Relaxed structures: Zr2NiZn3

In Zr2NiZn3, one Zr atom in 12 was replaced by Ta or W. All runs used one cell of 36 atoms, in which the atoms and the lattice relaxed.

Zr2NiZn3 (P63/mmc), relaxed in PBEsol (our DFT code):
{"group": "P6_3/mmc", "cell": {"a": 5.081, "c": 8.214}, "sites": [["Ni", "2a", 0, 0, 0], ["Zn", "6h", 0.1657, 0.3314, 0.75], ["Zr", "4f", "1/3", "2/3", 0.0514]]}

Zr2NiZn3 (P63/mmc), relaxed in SOGGA (VASP):
{"group": "P6_3/mmc", "cell": {"a": 5.07, "c": 8.198}, "sites": [["Ni", "2a", 0, 0, 0], ["Zn", "6h", 0.1657, 0.3315, 0.75], ["Zr", "4f", "1/3", "2/3", 0.0518]]}

Zr2NiZn3 (P63/mmc), relaxed in r2SCAN+SOC (our DFT code):
{"group": "P6_3/mmc", "cell": {"a": 5.12, "c": 8.271}, "sites": [["Ni", "2a", 0, 0, 0], ["Zn", "6h", 0.1653, 0.3307, 0.75], ["Zr", "4f", "1/3", "2/3", 0.0508]]}

Zr2NiZn3 (P63/mmc), relaxed in HSE06 (our DFT code):
{"group": "P6_3/mmc", "cell": {"a": 5.157, "c": 8.288}, "sites": [["Ni", "2a", 0, 0, 0], ["Zn", "6h", 0.165, 0.3299, 0.25], ["Zr", "4f", "1/3", "2/3", 0.549]]}

Ta substituting for Zr in Zr2NiZn3 (P63/mmc), 1 in 12, relaxed in r2SCAN (our DFT code):
{"group": "P31m", "cell": {"a": 8.842, "c": 8.245}, "sites": [["Ni", "3c", 0, 0.6685, 0.9993], ["Ni", "3c", 0, 0.6688, 0.4998], ["Ta", "1a", 0, 0, 0.943], ["Zn", "3c", 0, 0.5014, 0.7505], ["Zn", "3c", 0, 0.8346, 0.2463], ["Zn", "6d", 0.1645, 0.8331, 0.7517], ["Zn", "6d", 0.1652, 0.6672, 0.2497], ["Zr", "1a", 0, 0, 0.5599], ["Zr", "2b", "1/3", "2/3", 0.5515], ["Zr", "2b", "1/3", "2/3", 0.9482], ["Zr", "3c", 0, 0.3293, 0.0517], ["Zr", "3c", 0, 0.3326, 0.4488]]}

Ta substituting for Zr in Zr2NiZn3 (P63/mmc), 1 in 12, relaxed in PBEsol (our DFT code):
{"group": "P31m", "cell": {"a": 8.776, "c": 8.19}, "sites": [["Ni", "3c", 0, 0.668, 0.4998], ["Ni", "3c", 0, 0.6694, 0.9994], ["Ta", "1a", 0, 0, 0.942], ["Zn", "3c", 0, 0.5011, 0.7509], ["Zn", "3c", 0, 0.8347, 0.247], ["Zn", "6d", 0.165, 0.8334, 0.7514], ["Zn", "6d", 0.1654, 0.6669, 0.2495], ["Zr", "1a", 0, 0, 0.5591], ["Zr", "2b", "1/3", "2/3", 0.5518], ["Zr", "2b", "1/3", "2/3", 0.9478], ["Zr", "3c", 0, 0.3292, 0.0524], ["Zr", "3c", 0, 0.3328, 0.4485]]}

Ta substituting for Zr in Zr2NiZn3 (P63/mmc), 1 in 12, relaxed in SOGGA (VASP):
{"group": "P31m", "cell": {"a": 8.76, "c": 8.173}, "sites": [["Ni", "3c", 0, 0.6683, 0.4998], ["Ni", "3c", 0, 0.6692, 0.9995], ["Ta", "1a", 0, 0, 0.9417], ["Zn", "3c", 0, 0.5011, 0.7508], ["Zn", "3c", 0, 0.8347, 0.2467], ["Zn", "6d", 0.165, 0.8336, 0.7516], ["Zn", "6d", 0.1655, 0.6669, 0.2496], ["Zr", "1a", 0, 0, 0.5589], ["Zr", "2b", "1/3", "2/3", 0.5522], ["Zr", "2b", "1/3", "2/3", 0.9473], ["Zr", "3c", 0, 0.3296, 0.0528], ["Zr", "3c", 0, 0.3326, 0.4482]]}

Ta substituting for Zr in Zr2NiZn3 (P63/mmc), 1 in 12, relaxed in r2SCAN+SOC (our DFT code):
{"group": "P31m", "cell": {"a": 8.843, "c": 8.244}, "sites": [["Ni", "3c", 0, 0.3313, 0.5001], ["Ni", "3c", 0, 0.3314, 0.0007], ["Ta", "1a", 0, 0, 0.0572], ["Zn", "3c", 0, 0.1654, 0.7537], ["Zn", "3c", 0, 0.4986, 0.2495], ["Zn", "6d", 0.1645, 0.3314, 0.2484], ["Zn", "6d", 0.1652, 0.4979, 0.7502], ["Zr", "1a", 0, 0, 0.4403], ["Zr", "2b", "1/3", "2/3", 0.0516], ["Zr", "2b", "1/3", "2/3", 0.4482], ["Zr", "3c", 0, 0.6673, 0.5514], ["Zr", "3c", 0, 0.6707, 0.9484]]}

Ta substituting for Zr in Zr2NiZn3 (P63/mmc), 1 in 12, relaxed in HSE06 (our DFT code):
{"group": "P31m", "cell": {"a": 8.905, "c": 8.263}, "sites": [["Ni", "3c", 0, 0.3293, 0.5002], ["Ni", "3c", 0, 0.3343, 0.0008], ["Ta", "1a", 0, 0, 0.0551], ["Zn", "3c", 0, 0.1655, 0.7547], ["Zn", "3c", 0, 0.4986, 0.2507], ["Zn", "6d", 0.1641, 0.3318, 0.2479], ["Zn", "6d", 0.1651, 0.4974, 0.7497], ["Zr", "1a", 0, 0, 0.4388], ["Zr", "2b", "1/3", "2/3", 0.0503], ["Zr", "2b", "1/3", "2/3", 0.4491], ["Zr", "3c", 0, 0.6678, 0.5502], ["Zr", "3c", 0, 0.671, 0.9507]]}

W substituting for Zr in Zr2NiZn3 (P63/mmc), 1 in 12, relaxed in r2SCAN (our DFT code):
{"group": "P31m", "cell": {"a": 8.825, "c": 8.239}, "sites": [["Ni", "3c", 0, 0.6655, 0.9993], ["Ni", "3c", 0, 0.6683, 0.5002], ["W", "1a", 0, 0, 0.9277], ["Zn", "3c", 0, 0.5002, 0.7518], ["Zn", "3c", 0, 0.8355, 0.2453], ["Zn", "6d", 0.1636, 0.8328, 0.7527], ["Zn", "6d", 0.1648, 0.6663, 0.2496], ["Zr", "1a", 0, 0, 0.5634], ["Zr", "2b", "1/3", "2/3", 0.552], ["Zr", "2b", "1/3", "2/3", 0.9481], ["Zr", "3c", 0, 0.3207, 0.0525], ["Zr", "3c", 0, 0.3325, 0.4492]]}

W substituting for Zr in Zr2NiZn3 (P63/mmc), 1 in 12, relaxed in PBEsol (our DFT code):
{"group": "P31m", "cell": {"a": 8.763, "c": 8.179}, "sites": [["Ni", "3c", 0, 0.6674, 0.5001], ["Ni", "3c", 0, 0.6676, 0.9994], ["W", "1a", 0, 0, 0.9289], ["Zn", "3c", 0, 0.5002, 0.7522], ["Zn", "3c", 0, 0.8356, 0.246], ["Zn", "6d", 0.1642, 0.8334, 0.7522], ["Zn", "6d", 0.1652, 0.6663, 0.2495], ["Zr", "1a", 0, 0, 0.5632], ["Zr", "2b", "1/3", "2/3", 0.5526], ["Zr", "2b", "1/3", "2/3", 0.9482], ["Zr", "3c", 0, 0.3222, 0.0528], ["Zr", "3c", 0, 0.3331, 0.4483]]}

W substituting for Zr in Zr2NiZn3 (P63/mmc), 1 in 12, relaxed in SOGGA (VASP):
{"group": "P31m", "cell": {"a": 8.743, "c": 8.164}, "sites": [["Ni", "3c", 0, 0.6674, 0.9994], ["Ni", "3c", 0, 0.6679, 0.5], ["W", "1a", 0, 0, 0.9299], ["Zn", "3c", 0, 0.5003, 0.7518], ["Zn", "3c", 0, 0.8356, 0.2455], ["Zn", "6d", 0.1642, 0.8336, 0.7524], ["Zn", "6d", 0.1652, 0.6662, 0.2496], ["Zr", "1a", 0, 0, 0.5632], ["Zr", "2b", "1/3", "2/3", 0.5528], ["Zr", "2b", "1/3", "2/3", 0.9477], ["Zr", "3c", 0, 0.3231, 0.0532], ["Zr", "3c", 0, 0.3328, 0.4481]]}

W substituting for Zr in Zr2NiZn3 (P63/mmc), 1 in 12, relaxed in r2SCAN+SOC (our DFT code):
{"group": "P31m", "cell": {"a": 8.824, "c": 8.239}, "sites": [["Ni", "3c", 0, 0.3317, 0.4998], ["Ni", "3c", 0, 0.3344, 0.0007], ["W", "1a", 0, 0, 0.072], ["Zn", "3c", 0, 0.1645, 0.7547], ["Zn", "3c", 0, 0.4998, 0.2482], ["Zn", "6d", 0.1636, 0.3308, 0.2473], ["Zn", "6d", 0.1648, 0.4985, 0.7504], ["Zr", "1a", 0, 0, 0.4369], ["Zr", "2b", "1/3", "2/3", 0.052], ["Zr", "2b", "1/3", "2/3", 0.4482], ["Zr", "3c", 0, 0.6675, 0.5507], ["Zr", "3c", 0, 0.679, 0.9473]]}

W substituting for Zr in Zr2NiZn3 (P63/mmc), 1 in 12, relaxed in HSE06 (our DFT code):
{"group": "P31m", "cell": {"a": 8.885, "c": 8.266}, "sites": [["Ni", "3c", 0, 0.6633, 0.9993], ["Ni", "3c", 0, 0.6689, 0.5003], ["W", "1a", 0, 0, 0.922], ["Zn", "3c", 0, 0.5001, 0.7519], ["Zn", "3c", 0, 0.8352, 0.2456], ["Zn", "6d", 0.1629, 0.8321, 0.753], ["Zn", "6d", 0.1646, 0.6661, 0.2496], ["Zr", "1a", 0, 0, 0.5616], ["Zr", "2b", "1/3", "2/3", 0.5509], ["Zr", "2b", "1/3", "2/3", 0.9479], ["Zr", "3c", 0, 0.3159, 0.052], ["Zr", "3c", 0, 0.3325, 0.4517]]}
